Relaxed structures: InBP2

One point defect at a time was put into InBP2: B vacancy; B-on-P antisite (4-fold site); H interstitial. The perfect cell has 28 atoms. Its lattice was held, and the atoms relaxed.

A neutral B vacancy in InBP2 (R3m), 28-atom cell, relaxed in r2SCAN (VASP):
{"group": "R3", "cell": {"a": 9.709, "c": 18.791}, "sites": [["B", "9b", 0.0397, 0.8094, 0.5881], ["B", "9b", 0.1509, 0.4331, 0.9193], ["In", "3a", 0, 0, 0.4196], ["In", "9b", 0.0684, 0.816, 0.0902], ["In", "9b", 0.1797, 0.4751, 0.4245], ["P", "3a", 0, 0, 0.2831], ["P", "3a", 0, 0, 0.9228], ["P", "9b", 0.054, 0.7854, 0.9566], ["P", "9b", 0.0647, 0.8164, 0.4847], ["P", "9b", 0.1419, 0.4304, 0.2873], ["P", "9b", 0.1468, 0.4136, 0.8154]]}

A neutral B vacancy in InBP2 (R3m), 28-atom cell, relaxed in PBEsol (VASP):
{"group": "R3", "cell": {"a": 9.601, "c": 18.797}, "sites": [["B", "9b", 0.0489, 0.2344, 0.7465], ["B", "9b", 0.1424, 0.707, 0.0779], ["In", "3a", 0, 0, 0.5812], ["In", "9b", 0.0377, 0.1911, 0.243], ["In", "9b", 0.1503, 0.7372, 0.5768], ["P", "3a", 0, 0, 0.081], ["P", "3a", 0, 0, 0.7171], ["P", "9b", 0.0452, 0.2373, 0.3798], ["P", "9b", 0.0683, 0.254, 0.8502], ["P", "9b", 0.1204, 0.7206, 0.7102], ["P", "9b", 0.151, 0.733, 0.1811]]}

A neutral B-on-P antisite (4-fold site) in InBP2 (R3m), 28-atom cell, relaxed in r2SCAN (VASP):
{"group": "R3", "cell": {"a": 9.709, "c": 18.791}, "sites": [["B", "3a", 0, 0, 0.8287], ["B", "3a", 0, 0, 0.9173], ["B", "9b", 0.0467, 0.8097, 0.5922], ["B", "9b", 0.1446, 0.4276, 0.9252], ["In", "3a", 0, 0, 0.4241], ["In", "9b", 0.0544, 0.8113, 0.0913], ["In", "9b", 0.1638, 0.4562, 0.4285], ["P", "3a", 0, 0, 0.2899], ["P", "9b", 0.0478, 0.8087, 0.9566], ["P", "9b", 0.055, 0.8129, 0.4888], ["P", "9b", 0.143, 0.4295, 0.2924], ["P", "9b", 0.1438, 0.424, 0.8218]]}

A neutral B-on-P antisite (4-fold site) in InBP2 (R3m), 28-atom cell, relaxed in PBEsol (VASP):
{"group": "R3", "cell": {"a": 9.601, "c": 18.797}, "sites": [["B", "3a", 0, 0, 0.0819], ["B", "3a", 0, 0, 0.1708], ["B", "9b", 0.0496, 0.239, 0.7409], ["B", "9b", 0.1431, 0.7136, 0.0739], ["In", "3a", 0, 0, 0.5767], ["In", "9b", 0.0403, 0.2093, 0.239], ["In", "9b", 0.1445, 0.7216, 0.5762], ["P", "3a", 0, 0, 0.7105], ["P", "9b", 0.0471, 0.2374, 0.3747], ["P", "9b", 0.0533, 0.2427, 0.8442], ["P", "9b", 0.1428, 0.7142, 0.7106], ["P", "9b", 0.147, 0.7227, 0.1772]]}

A neutral H interstitial in InBP2 (R3m), 28-atom cell, relaxed in r2SCAN (VASP):
29
Lattice="5.5044 -1.0593 -6.2637 3.6696 4.2373 6.2637 1.8348 -5.2966 6.2637" pbc="T T T"
P 3.664 -0.095 -2.601
P 7.151 0.122 -2.629
In 5.463 -3.143 -0.156
In 3.605 0.02 -0.056
In 7.258 0.012 -0.115
P 7.308 -4.194 1.076
P 5.461 -1.066 1.146
P 7.272 2.122 1.119
P 1.723 -0.976 1.159
B 7.354 -4.13 3.029
B 9.177 -1.052 2.995
B 3.873 -4.311 3.077
B 5.637 -1.216 3.071
B 1.381 -0.795 3.067
B 3.648 2.146 3.109
B 7.229 2.079 3.073
P 7.424 -2.065 3.615
H 2.291 -1.331 3.627
P 8.972 1.14 3.6
P 5.459 1.073 3.707
P 4.293 -2.491 3.819
In 7.295 -2.092 6.133
In 10.93 -2.101 6.132
In 3.718 -2.147 6.174
In 5.522 1.13 6.235
P 3.644 0.018 7.313
P 7.362 0.002 7.403
P 5.522 -3.171 7.458
P 5.498 -1.032 9.896

A neutral H interstitial in InBP2 (R3m), 28-atom cell, relaxed in PBEsol (VASP):
29
Lattice="5.4432 -1.0475 -6.2658 3.6288 4.1902 6.2658 1.8144 -5.2377 6.2658" pbc="T T T"
P 3.637 -0.128 -2.625
P 7.098 0.11 -2.641
In 5.362 -3.095 -0.154
In 7.129 0.015 -0.13
In 3.553 0.081 -0.106
P 7.183 -4.153 1.1
P 1.712 -0.955 1.14
P 7.159 2.111 1.117
P 5.345 -1.034 1.171
B 7.256 -4.092 3.045
B 9.109 -1.003 3.01
B 3.773 -4.304 3.101
B 5.573 -1.11 3.097
B 1.427 -0.817 3.058
B 7.165 2.023 3.064
B 3.595 2.099 3.118
P 7.367 -2.019 3.604
H 2.37 -1.365 3.591
P 8.913 1.101 3.594
P 5.408 1.021 3.677
P 4.493 -2.6 3.958
In 7.164 -2.065 6.109
In 10.79 -2.078 6.119
In 3.582 -2.061 6.166
In 5.454 1.122 6.194
P 3.584 0.075 7.335
P 7.243 0 7.433
P 5.391 -3.091 7.471
P 5.463 -1.022 9.89
